Computed properties of GdNiGe (P63/mmc)

GdNiGe was derived from GdCuGe (P63/mmc) by replacing Cu by Ni.

VASP relaxed the cell in PBEsol, with PBE PAW potentials (Ni, Ge_d, Gd), a 500 eV cutoff, Gaussian smearing of 0.1 eV. A copy was also relaxed with the machine-learned potential PET-OMat-S.

Computing times, on virtual CPUs of a shared Intel Xeon server
Method | k-points | One run
PBEsol (VASP) | 11×11×6 | 6.3 min on 12 CPUs
PET-OMat-S | n/a | under 1 s on 1 CPU
One run is the wall time to compute the 6-atom cell from scratch, at fixed geometry with those k-points, plus any analysis of its bands, orbitals and charges, which differs between methods.

PBEsol: Without U the 4f levels lie too near the Fermi level. The density of states is a broadened average over interpolated bands, and can be 20% or more from the value at the Fermi level itself. The spins were started parallel, and another order may lie lower.

The crystal is hexagonal (P63/mmc). Its primitive cell in extended XYZ format, in Å:
6
Lattice="4.1661 0 0 -2.0831 3.608 0 0 0 7.2077" pbc="T T T"
Ni 0 2.405 1.802
Ni 2.083 1.203 5.406
Ge 0 2.405 5.406
Ge 2.083 1.203 1.802
Gd 0 0 0
Gd 0 0 3.604

Property | PBEsol | PET-OMat-S
Formation energy (eV/atom) | −0.778 | −0.742
Spin moment per atom (μB) | 2.36 | n/a
Volume per atom (Å³) | 18.06 | 19.14
Bulk modulus (GPa) | n/a | 81
Density of states at E_F (states/eV per atom) | 0.93 | n/a

It has no band gap in PBEsol, and the states at the Fermi level are mainly Ni d and Ge p.

At 0 K, PET-OMat-S finds no imaginary vibration in a supercell of 24 atoms.